Relaxed structures: Ga2AsSb

In Ga2AsSb, a fraction x of the As atoms was replaced by P. Every composition used one cell of 8 atoms with 2 of these sites, and the atoms and the lattice relaxed.

Ga2AsSb (I-42d), relaxed in SCAN+rVV10 (VASP):
{"group": "I-42d", "cell": {"a": 5.875, "c": 11.711}, "sites": [["As", "4b", 0, 0, 0.5], ["Ga", "8d", 0.2248, 0.75, 0.625], ["Sb", "4a", 0, 0, 0]]}

Ga2AsSb (I-42d), relaxed in HSE12 (our DFT code):
{"group": "I-42d", "cell": {"a": 5.902, "c": 11.761}, "sites": [["As", "4b", 0, 0, 0.5], ["Ga", "8d", 0.2258, 0.75, 0.625], ["Sb", "4a", 0, 0, 0]]}

Ga4AsPSb2 (I-4), relaxed in HSE06 (our DFT code):
{"group": "I-4", "cell": {"a": 5.859, "c": 11.651}, "sites": [["As", "2b", 0, 0, 0.5], ["Ga", "8g", 0.2195, 0.7434, 0.6273], ["P", "2d", 0, 0.5, 0.75], ["Sb", "2a", 0, 0, 0], ["Sb", "2c", 0, 0.5, 0.25]]}

Ga4AsPSb2 (I-4), relaxed in LDA (GPAW):
{"group": "I-4", "cell": {"a": 5.792, "c": 11.522}, "sites": [["As", "2b", 0, 0, 0.5], ["Ga", "8g", 0.221, 0.7438, 0.6271], ["P", "2d", 0, 0.5, 0.75], ["Sb", "2a", 0, 0, 0], ["Sb", "2c", 0, 0.5, 0.25]]}

Ga4AsPSb2 (I-4), relaxed in SCAN+rVV10 (VASP):
{"group": "I-4", "cell": {"a": 5.824, "c": 11.595}, "sites": [["As", "2b", 0, 0, 0.5], ["Ga", "8g", 0.2194, 0.7433, 0.6277], ["P", "2d", 0, 0.5, 0.75], ["Sb", "2a", 0, 0, 0], ["Sb", "2c", 0, 0.5, 0.25]]}

Ga4AsPSb2 (I-4), relaxed in HSE12 (our DFT code):
{"group": "I-4", "cell": {"a": 5.847, "c": 11.627}, "sites": [["As", "2b", 0, 0, 0.5], ["Ga", "8g", 0.2195, 0.7434, 0.6273], ["P", "2d", 0, 0.5, 0.75], ["Sb", "2a", 0, 0, 0], ["Sb", "2c", 0, 0.5, 0.25]]}

Ga2PSb (I-42d), relaxed in SCAN+rVV10 (VASP):
{"group": "I-42d", "cell": {"a": 5.776, "c": 11.458}, "sites": [["Ga", "8d", 0.2126, 0.75, 0.625], ["P", "4b", 0, 0, 0.5], ["Sb", "4a", 0, 0, 0]]}

Ga2PSb (I-42d), relaxed in HSE12 (our DFT code):
{"group": "I-42d", "cell": {"a": 5.793, "c": 11.491}, "sites": [["Ga", "8d", 0.2133, 0.75, 0.625], ["P", "4b", 0, 0, 0.5], ["Sb", "4a", 0, 0, 0]]}
